Relaxed structures: Ru2Co3Ni2

Films of Ru2Co3Ni2 with (010) faces were cut to different thicknesses. Each has the bulk's composition, and bare surfaces. Indices refer to the conventional cell of the ordered crystal (Cm). The in-plane lattice was held at the bulk's, and all atoms relaxed.

Ru2Co3Ni2 (Cm), spin-polarized, relaxed in r2SCAN (doubtful):
{"group": "Cm", "cell": {"a": 8.022, "b": 3.666, "c": 5.695, "beta": 98.1}, "sites": [["Co", "2a", 0.291, 0, 0.8548], ["Co", "2a", 0.3551, 0.5, 0.5905], ["Co", "2a", 0.4288, 0, 0.2806], ["Ni", "2a", 0.0049, 0, 0.9901], ["Ni", "2a", 0.0627, 0.5, 0.7145], ["Ru", "2a", 0.1378, 0, 0.4361], ["Ru", "2a", 0.2197, 0.5, 0.1334]]}

The (010) surface of Ru2Co3Ni2 (Cm), 3.6 Å film, spin-polarized, relaxed in PBEsol:
14
Lattice="5.6151 -0.0009 0 -1.1249 7.8544 0 0 0 14.7755" pbc="T T F"
Ni 0.546 7.314 6.545
Co 3.947 0.552 6.581
Co 0.566 1.674 6.614
Ru 2.783 2.847 6.568
Ni -0.509 3.909 6.573
Co 1.648 5.055 6.636
Ru 3.927 6.137 6.572
Co 2.21 1.128 8.139
Ru 4.489 2.209 8.204
Ni 1.109 3.387 8.23
Co 3.385 4.479 8.194
Co 0.004 5.601 8.162
Ru 2.221 6.775 8.208
Ni -1.072 7.836 8.203

The (010) surface of Ru2Co3Ni2 (Cm), 3.6 Å film, spin-polarized, relaxed in r2SCAN (doubtful):
14
Lattice="5.6955 0.0029 0 -1.1357 7.9413 0 0 0 14.7755" pbc="T T F"
Ru 2.891 2.927 6.417
Co 3.934 0.546 6.53
Co 0.529 1.664 6.493
Ru 4.007 6.166 6.501
Ni -0.493 3.953 6.611
Co 1.636 5.174 6.627
Ni 0.607 7.373 6.589
Co 2.204 1.204 8.149
Ni 1.175 3.402 8.187
Co 3.367 4.516 8.246
Ni -1.061 7.924 8.164
Ru 4.575 2.196 8.275
Co -0.039 5.634 8.283
Ru 2.323 6.898 8.358

The (010) surface of Ru2Co3Ni2 (Cm), 5.3 Å film, spin-polarized, relaxed in PBEsol:
21
Lattice="5.6151 -0.0009 0 -1.1249 7.8544 0 0 0 16.551" pbc="T T F"
Co 3.953 0.564 6.542
Ru 2.77 2.831 6.501
Ru 3.938 6.118 6.523
Co 0.581 1.648 6.565
Ni -0.503 3.912 6.593
Co 1.641 5.067 6.59
Ni 0.551 7.332 6.576
Ni 0.023 0.006 8.275
Co 2.216 1.164 8.275
Ru 4.454 2.206 8.275
Ni 1.13 3.362 8.275
Co 3.347 4.478 8.275
Co -0.017 5.628 8.275
Ru 2.272 6.749 8.275
Co 3.953 0.564 10.009
Co 0.581 1.648 9.986
Ru 2.77 2.831 10.05
Ni -0.503 3.912 9.958
Co 1.641 5.067 9.961
Ru 3.938 6.118 10.028
Ni 0.551 7.332 9.975

The (010) surface of Ru2Co3Ni2 (Cm), 5.3 Å film, spin-polarized, relaxed in r2SCAN (doubtful):
21
Lattice="5.6955 0.0029 0 -1.1357 7.9413 0 0 0 16.551" pbc="T T F"
Ru 2.813 2.928 6.406
Ru 4.076 6.177 6.415
Co 3.964 0.561 6.48
Co 0.58 1.661 6.542
Co 1.618 5.156 6.542
Ni -0.495 3.918 6.551
Ni 0.566 7.422 6.569
Co 2.245 1.171 8.275
Ru 4.549 2.241 8.275
Ni 1.186 3.427 8.275
Co 3.419 4.53 8.275
Co -0.06 5.621 8.275
Ru 2.293 6.828 8.275
Ni -1.108 7.915 8.275
Co 0.58 1.661 10.009
Ni -0.495 3.918 10
Co 1.618 5.156 10.009
Ni 0.566 7.422 9.982
Co 3.964 0.561 10.071
Ru 2.813 2.928 10.145
Ru 4.076 6.177 10.136

The (010) surface of Ru2Co3Ni2 (Cm), 7.1 Å film, spin-polarized, relaxed in PBEsol:
28
Lattice="5.6151 -0.0009 0 -1.1249 7.8544 0 0 0 18.3264" pbc="T T F"
Ru 2.758 2.83 6.536
Ru 3.942 6.128 6.537
Co 3.959 0.559 6.567
Co 0.584 1.659 6.588
Ni -0.503 3.91 6.571
Co 1.644 5.049 6.59
Ni 0.53 7.339 6.563
Co 2.227 1.138 8.241
Ru 4.472 2.219 8.238
Co 0.008 5.609 8.223
Ru 2.237 6.745 8.226
Ni 0.033 0.006 8.282
Ni 1.109 3.371 8.279
Co 3.38 4.487 8.252
Ni -0.53 3.934 10.045
Ni 0.546 7.299 10.047
Co 3.943 0.56 10.074
Co 0.57 1.682 10.103
Ru 2.799 2.817 10.1
Co 1.665 5.065 10.085
Ru 3.909 6.146 10.088
Co 2.206 1.122 11.736
Co 0.021 5.586 11.739
Ru 4.504 2.201 11.789
Ni 1.092 3.411 11.764
Co 3.397 4.486 11.759
Ru 2.195 6.757 11.791
Ni -1.065 7.837 11.756

The (010) surface of Ru2Co3Ni2 (Cm), 7.1 Å film, spin-polarized, relaxed in r2SCAN (doubtful):
28
Lattice="5.6955 0.0029 0 -1.1357 7.9413 0 0 0 18.3264" pbc="T T F"
Co 3.95 0.568 6.448
Ru 2.803 2.958 6.416
Ru 4.066 6.143 6.406
Co 0.596 1.622 6.484
Ni -0.485 3.903 6.499
Co 1.598 5.177 6.5
Ni 0.556 7.411 6.518
Co 2.204 1.156 8.227
Ru 4.609 2.252 8.212
Co 3.448 4.541 8.236
Co -0.014 5.631 8.246
Ru 2.262 6.834 8.24
Ni -1.097 7.916 8.228
Ni 1.161 3.466 8.252
Co 4.015 0.57 10.091
Co 0.554 1.66 10.081
Ru 2.83 2.864 10.087
Ni -0.53 3.945 10.098
Co 1.636 5.127 10.099
Ru 4.041 6.223 10.115
Ni 0.593 7.437 10.074
Co 2.166 1.206 11.826
Ni 1.124 3.44 11.808
Co 0.029 5.593 11.843
Ni -1.053 7.874 11.828
Ru 4.633 2.172 11.92
Co 3.382 4.538 11.878
Ru 2.235 6.928 11.91

The (010) surface of Ru2Co3Ni2 (Cm), 8.9 Å film, spin-polarized, relaxed in PBEsol (doubtful):
35
Lattice="5.6151 -0.0009 0 -1.1249 7.8544 0 0 0 20.1019" pbc="T T F"
Ru 2.764 2.833 6.527
Ru 3.93 6.136 6.53
Co 3.96 0.559 6.56
Co 0.587 1.651 6.575
Ni -0.51 3.921 6.575
Co 1.646 5.046 6.589
Ni 0.538 7.331 6.564
Co -0.002 5.618 8.232
Ni 0.026 0.012 8.279
Co 2.234 1.129 8.255
Ru 4.474 2.221 8.254
Ni 1.1 3.365 8.269
Co 3.376 4.485 8.276
Ru 2.233 6.737 8.254
Co 3.963 0.567 10.051
Co 0.588 1.658 10.051
Ru 2.767 2.827 10.051
Ni -0.519 3.935 10.051
Co 1.685 5.069 10.051
Ru 3.931 6.138 10.051
Ni 0.535 7.306 10.051
Ni 0.026 0.012 11.823
Co 2.234 1.129 11.847
Ru 4.474 2.221 11.848
Ni 1.1 3.365 11.833
Co 3.376 4.485 11.826
Ru 2.233 6.737 11.848
Co -0.002 5.618 11.87
Co 3.96 0.559 13.542
Co 0.587 1.651 13.527
Ni -0.51 3.921 13.526
Co 1.646 5.046 13.513
Ni 0.538 7.331 13.538
Ru 2.764 2.833 13.575
Ru 3.93 6.136 13.572

The (010) surface of Ru2Co3Ni2 (Cm), 8.9 Å film, spin-polarized, relaxed in r2SCAN (doubtful):
35
Lattice="5.6955 0.0029 0 -1.1357 7.9413 0 0 0 20.1019" pbc="T T F"
Co 3.954 0.562 6.44
Ru 2.819 2.936 6.389
Ru 4.057 6.153 6.397
Co 0.588 1.643 6.457
Ni -0.488 3.91 6.477
Co 1.611 5.168 6.476
Ni 0.563 7.416 6.501
Co 2.196 1.157 8.2
Ru 4.597 2.246 8.202
Ni 1.157 3.458 8.224
Co 3.438 4.537 8.207
Co -0.007 5.627 8.219
Ru 2.256 6.838 8.234
Ni -1.096 7.92 8.197
Co 4.016 0.576 10.051
Co 0.587 1.662 10.051
Ru 2.803 2.855 10.051
Ni -0.519 3.94 10.051
Co 1.615 5.101 10.051
Ru 4.068 6.23 10.051
Ni 0.562 7.449 10.051
Co 2.196 1.157 11.902
Ru 4.597 2.246 11.9
Ni 1.157 3.458 11.878
Co 3.438 4.537 11.895
Co -0.007 5.627 11.883
Ru 2.256 6.838 11.868
Ni -1.096 7.92 11.905
Co 0.588 1.643 13.645
Ni -0.488 3.91 13.625
Co 1.611 5.168 13.626
Ni 0.563 7.416 13.601
Co 3.954 0.562 13.662
Ru 2.819 2.936 13.713
Ru 4.057 6.153 13.705
